Relaxed structures: ZrSb

Films of ZrSb with (010) faces were cut to different thicknesses. Each has the bulk's composition, and bare surfaces. The in-plane lattice was held at the bulk's, and all atoms relaxed.

The (010) surface of ZrSb (Cmcm), 5.2 Å film, relaxed in r2SCAN:
12
Lattice="14.1351 0 0 0 3.8451 0 0 0 16.5249" pbc="T T F"
Sb 10.601 1.923 6.402
Sb 0.743 1.923 6.716
Sb 6.325 1.923 6.716
Zr 3.534 1.923 7.188
Zr 8.594 0 7.529
Zr 12.609 0 7.529
Zr 1.526 0 8.996
Zr 5.541 0 8.996
Zr 10.601 1.923 9.337
Sb 7.81 1.923 9.809
Sb 13.393 1.923 9.809
Sb 3.534 1.923 10.123

The (010) surface of ZrSb (Cmcm), 5.2 Å film, relaxed in PBEsol:
12
Lattice="14.0361 0 0 0 3.7613 0 0 0 16.5249" pbc="T T F"
Sb 10.527 1.881 6.372
Sb 0.726 1.881 6.743
Sb 6.292 1.881 6.743
Zr 3.509 1.881 7.226
Zr 8.549 0 7.525
Zr 12.505 0 7.525
Zr 1.531 0 9
Zr 5.487 0 9
Zr 10.527 1.881 9.299
Sb 7.744 1.881 9.782
Sb 13.31 1.881 9.782
Sb 3.509 1.881 10.153

The (010) surface of ZrSb (Cmcm), 10.4 Å film, relaxed in r2SCAN:
24
Lattice="14.1351 0 0 0 3.8451 0 0 0 21.7212" pbc="T T F"
Sb 10.601 1.923 6.444
Sb 0.736 1.923 6.636
Sb 6.332 1.923 6.636
Zr 3.534 1.923 7.154
Zr 8.589 0 7.46
Zr 12.614 0 7.46
Zr 1.518 0 8.96
Zr 5.55 0 8.96
Zr 10.601 1.923 9.479
Sb 7.749 1.923 9.677
Sb 13.454 1.923 9.677
Sb 3.534 1.923 10.048
Sb 10.601 0 11.674
Sb 0.681 0 12.044
Sb 6.386 0 12.044
Zr 3.534 0 12.243
Zr 8.586 1.923 12.761
Zr 12.617 1.923 12.761
Zr 1.521 1.923 14.261
Zr 5.546 1.923 14.261
Zr 10.601 0 14.567
Sb 7.803 0 15.085
Sb 13.399 0 15.085
Sb 3.534 0 15.278

The (010) surface of ZrSb (Cmcm), 10.4 Å film, relaxed in PBEsol:
24
Lattice="14.0361 0 0 0 3.7613 0 0 0 21.7212" pbc="T T F"
Sb 10.527 1.881 6.442
Sb 0.722 1.881 6.691
Sb 6.296 1.881 6.691
Zr 3.509 1.881 7.21
Zr 8.535 0 7.491
Zr 12.52 0 7.491
Zr 1.527 0 8.984
Zr 5.491 0 8.984
Zr 10.527 1.881 9.449
Sb 7.69 1.881 9.705
Sb 13.364 1.881 9.705
Sb 3.509 1.881 10.089
Sb 10.527 0 11.632
Sb 0.672 0 12.016
Sb 6.346 0 12.016
Zr 3.509 0 12.272
Zr 8.545 1.881 12.737
Zr 12.509 1.881 12.737
Zr 1.516 1.881 14.23
Zr 5.502 1.881 14.23
Zr 10.527 0 14.511
Sb 7.74 0 15.03
Sb 13.314 0 15.03
Sb 3.509 0 15.279

The (010) surface of ZrSb (Cmcm), 15.6 Å film, relaxed in r2SCAN:
36
Lattice="14.1351 0 0 0 3.8451 0 0 0 26.9175" pbc="T T F"
Sb 10.601 1.923 6.431
Sb 0.735 1.923 6.604
Sb 6.333 1.923 6.604
Zr 3.534 1.923 7.12
Zr 8.591 0 7.435
Zr 12.612 0 7.435
Zr 1.515 0 8.927
Zr 5.552 0 8.927
Zr 10.601 1.923 9.482
Sb 7.754 1.923 9.653
Sb 13.449 1.923 9.653
Sb 3.534 1.923 10.015
Sb 10.601 0 11.698
Sb 0.689 0 11.979
Sb 6.378 0 11.979
Zr 3.534 0 12.201
Zr 8.588 1.923 12.7
Zr 12.615 1.923 12.7
Zr 1.52 1.923 14.217
Zr 5.548 1.923 14.217
Zr 10.601 0 14.717
Sb 7.757 0 14.939
Sb 13.446 0 14.939
Sb 3.534 0 15.219
Sb 10.601 1.923 16.903
Sb 0.686 1.923 17.264
Sb 6.381 1.923 17.264
Zr 3.534 1.923 17.435
Zr 8.583 0 17.991
Zr 12.62 0 17.991
Zr 1.523 0 19.482
Zr 5.544 0 19.482
Zr 10.601 1.923 19.798
Sb 7.802 1.923 20.314
Sb 13.4 1.923 20.314
Sb 3.534 1.923 20.487

The (010) surface of ZrSb (Cmcm), 15.6 Å film, relaxed in PBEsol:
36
Lattice="14.0361 0 0 0 3.7613 0 0 0 26.9175" pbc="T T F"
Sb 10.527 1.881 6.452
Sb 0.722 1.881 6.683
Sb 6.296 1.881 6.683
Zr 3.509 1.881 7.201
Zr 8.535 0 7.49
Zr 12.519 0 7.49
Zr 1.524 0 8.976
Zr 5.494 0 8.976
Zr 10.527 1.881 9.472
Sb 7.695 1.881 9.705
Sb 13.359 1.881 9.705
Sb 3.509 1.881 10.082
Sb 10.527 0 11.678
Sb 0.682 0 11.977
Sb 6.336 0 11.977
Zr 3.509 0 12.259
Zr 8.542 1.881 12.71
Zr 12.512 1.881 12.71
Zr 1.524 1.881 14.207
Zr 5.494 1.881 14.207
Zr 10.527 0 14.659
Sb 7.7 0 14.94
Sb 13.354 0 14.94
Sb 3.509 0 15.24
Sb 10.527 1.881 16.836
Sb 0.677 1.881 17.212
Sb 6.341 1.881 17.212
Zr 3.509 1.881 17.446
Zr 8.543 0 17.942
Zr 12.512 0 17.942
Zr 1.517 0 19.428
Zr 5.501 0 19.428
Zr 10.527 1.881 19.717
Sb 7.74 1.881 20.235
Sb 13.314 1.881 20.235
Sb 3.509 1.881 20.465
